CdZr3N4 (I4/mmm)

CdZr3N4 was derived from MgZr3N4 (I4/mmm) by replacing Mg by Cd.

The DFT code relaxed the cell in r2SCAN, with the DFT code's soft PAW datasets, plane waves to 500 eV, Gaussian smearing of 0.1 eV. A copy was also relaxed with the hybrid HSE06, PBEsol and the machine-learned potential MACE-MPA-0.

Computing times, on virtual CPUs of a shared AMD EPYC server
Method | k-points | One run
r2SCAN | 12×12×12 | 99 s on 1 CPU
PBEsol | 12×12×12 | 71 s on 1 CPU
r2SCAN+D3(BJ)+SOC | 12×12×12 | 1.9 min on 2 CPUs
HSE06 | 10×10×10 | 36 s on 12 CPUs
MACE-MPA-0 | n/a | under 1 s on 1 CPU
One run is the wall time to compute the 8-atom cell from scratch, at fixed geometry with those k-points, plus any analysis of its bands, orbitals and charges, which differs between methods.

HSE06 tends to make a metal's bands too wide and its moments too large, so a GGA is often nearer to measurement. The density of states is a broadened average over interpolated bands, and can be 20% or more from the value at the Fermi level itself.

data_CdZr3N4
_symmetry_space_group_name_H-M 'I4/mmm'
_symmetry_Int_Tables_number 139
_cell_length_a 4.595
_cell_length_b 4.595
_cell_length_c 9.371
_cell_angle_alpha 90
_cell_angle_beta 90
_cell_angle_gamma 90
loop_
_atom_site_label
_atom_site_fract_x
_atom_site_fract_y
_atom_site_fract_z
N1 0 0.5 0
N2 0 0 0.259
Cd1 0 0 0
Zr1 0 0 0.5
Zr2 0 0.5 0.25

At 0 K, PBEsol finds an imaginary vibration in a supercell of 512 atoms, which may only come from too few k-points.

Property | Method and value
Formation energy (eV/atom) | r2SCAN gives −1.365, HSE06 gives −1.236, PBEsol gives −1.306, MACE-MPA-0 gives −1.196
Volume per atom (Å³) | r2SCAN gives 12.36, HSE06 gives 12.20, PBEsol gives 12.11, MACE-MPA-0 gives 12.45
Bulk modulus (GPa) | PBEsol gives 237, MACE-MPA-0 gives 214
Density of states at E_F (states/eV per atom) | r2SCAN gives 0.26, HSE06 gives 0.22, PBEsol gives 0.26
Shear modulus (GPa) | PBEsol gives 138, MACE-MPA-0 gives 103
Debye temperature from elasticity (K) | PBEsol gives 615, MACE-MPA-0 gives 536

It has no band gap in r2SCAN, and the states at the Fermi level are mainly Zr d. It has none in HSE06 either.